Relaxed structures: ZrSnS4

Biaxial strain was applied to a sheet of ZrSnS4 in its plane. Positive strain is tensile. Only the atoms relaxed in the strained cells.

A sheet of ZrSnS4, -0.5% biaxial strain in its plane, relaxed in PBEsol (Quantum ESPRESSO):
6
Lattice="6.3446 0 0 0 3.6118 0 0 0 15.95" pbc="T T F"
S 2.162 0 6.502
S 5.318 1.806 6.505
Sn 0 0 7.975
Zr 3.172 1.806 7.975
S 4.183 0 9.448
S 1.026 1.806 9.445

A sheet of ZrSnS4, +0.5% biaxial strain in its plane, relaxed in PBEsol (Quantum ESPRESSO):
6
Lattice="6.4084 0 0 0 3.6481 0 0 0 15.95" pbc="T T F"
S 2.182 0 6.521
S 5.371 1.824 6.521
Sn 0 0 7.975
Zr 3.204 1.824 7.975
S 4.226 0 9.429
S 1.037 1.824 9.429

A sheet of ZrSnS4, +1% biaxial strain in its plane, relaxed in PBEsol (Quantum ESPRESSO):
6
Lattice="6.4403 0 0 0 3.6662 0 0 0 15.95" pbc="T T F"
S 2.193 0 6.53
S 5.398 1.833 6.529
Sn 0 0 7.975
Zr 3.22 1.833 7.975
S 4.248 0 9.42
S 1.043 1.833 9.421
